Relaxed structures: NbWO4

Shear strain was applied to NbWO4 between [100] and [001]. The strain is the decrease of the right angle between them, in hundredths of a radian. Indices refer to the conventional cell of the ordered crystal (Pmn21). On the tetragonal axes of the simpler crystal in which Nb and W aren't told apart, [001] is of the type <100> and [100] is of the type <001>. Only the atoms relaxed in the strained cells.

NbWO4 (Pmn21), unstable to distortion according to a learned potential, relaxed in r2SCAN (VASP):
{"group": "Pmn2_1", "cell": {"a": 2.779, "b": 9.946, "c": 4.965}, "sites": [["Nb", "2a", 0, 0.8746, 0.9968], ["O", "2a", 0, 0.0177, 0.7149], ["O", "2a", 0, 0.2368, 0.2806], ["O", "2a", 0, 0.5169, 0.7229], ["O", "2a", 0, 0.7301, 0.2854], ["W", "2a", 0, 0.376, 0.9994]]}

NbWO4 (Pmn21), unstable to distortion according to a learned potential, relaxed in PBEsol (VASP):
{"group": "Pmn2_1", "cell": {"a": 2.767, "b": 9.923, "c": 4.95}, "sites": [["Nb", "2a", 0, 0.8749, 0.9969], ["O", "2a", 0, 0.0183, 0.7158], ["O", "2a", 0, 0.2367, 0.2808], ["O", "2a", 0, 0.5172, 0.7206], ["O", "2a", 0, 0.729, 0.286], ["W", "2a", 0, 0.3758, 0.9999]]}

NbWO4 (Pmn21), +1.5% shear strain between [100] and [001], relaxed in r2SCAN (VASP):
{"group": "Pc", "cell": {"a": 2.779, "b": 9.947, "c": 5.653, "beta": 118.58}, "sites": [["Nb", "2a", 0.9952, 0.1254, 0.4968], ["O", "2a", 0.283, 0.2368, 0.2805], ["O", "2a", 0.2906, 0.2699, 0.7853], ["O", "2a", 0.7094, 0.0177, 0.7149], ["O", "2a", 0.721, 0.4831, 0.223], ["W", "2a", 0.0008, 0.376, 0.9994]]}

NbWO4 (Pmn21), +1.5% shear strain between [100] and [001], relaxed in PBEsol (VASP):
{"group": "Pc", "cell": {"a": 2.767, "b": 9.923, "c": 5.634, "beta": 118.55}, "sites": [["Nb", "2a", 0.9955, 0.1251, 0.4969], ["O", "2a", 0.2835, 0.2367, 0.2808], ["O", "2a", 0.2916, 0.271, 0.7859], ["O", "2a", 0.7103, 0.0183, 0.7159], ["O", "2a", 0.7179, 0.4827, 0.2206], ["W", "2a", 0.0012, 0.3758, 0.9999]]}

NbWO4 (Pmn21), +3% shear strain between [100] and [001], relaxed in r2SCAN (VASP):
{"group": "Pc", "cell": {"a": 2.779, "b": 9.947, "c": 5.617, "beta": 117.92}, "sites": [["Nb", "2a", 0.9942, 0.1254, 0.4969], ["O", "2a", 0.2857, 0.2366, 0.2802], ["O", "2a", 0.2957, 0.27, 0.785], ["O", "2a", 0.7045, 0.0178, 0.7153], ["O", "2a", 0.7185, 0.4829, 0.2232], ["W", "2a", 0.0012, 0.376, 0.9994]]}

NbWO4 (Pmn21), +3% shear strain between [100] and [001], relaxed in PBEsol (VASP):
{"group": "Pc", "cell": {"a": 2.767, "b": 9.923, "c": 5.598, "beta": 117.89}, "sites": [["Nb", "2a", 0.9939, 0.1251, 0.4969], ["O", "2a", 0.2861, 0.2366, 0.2806], ["O", "2a", 0.2973, 0.271, 0.7858], ["O", "2a", 0.7048, 0.0183, 0.7161], ["O", "2a", 0.7154, 0.4827, 0.2206], ["W", "2a", 0.0025, 0.3758, 0.9999]]}

NbWO4 (Pmn21), +4.5% shear strain between [100] and [001], relaxed in r2SCAN (VASP):
{"group": "Pc", "cell": {"a": 2.78, "b": 9.947, "c": 5.58, "beta": 117.26}, "sites": [["Nb", "2a", 0.9929, 0.1254, 0.497], ["O", "2a", 0.2881, 0.2365, 0.2798], ["O", "2a", 0.3007, 0.27, 0.7847], ["O", "2a", 0.6995, 0.0179, 0.7157], ["O", "2a", 0.7166, 0.4828, 0.2235], ["W", "2a", 0.0022, 0.376, 0.9993]]}

NbWO4 (Pmn21), +4.5% shear strain between [100] and [001], relaxed in PBEsol (VASP):
{"group": "Pc", "cell": {"a": 2.767, "b": 9.923, "c": 5.562, "beta": 117.23}, "sites": [["Nb", "2a", 0.9925, 0.1251, 0.497], ["O", "2a", 0.2885, 0.2365, 0.2803], ["O", "2a", 0.3029, 0.271, 0.7855], ["O", "2a", 0.6994, 0.0184, 0.7164], ["O", "2a", 0.7129, 0.4826, 0.2208], ["W", "2a", 0.0038, 0.3758, 0.9999]]}
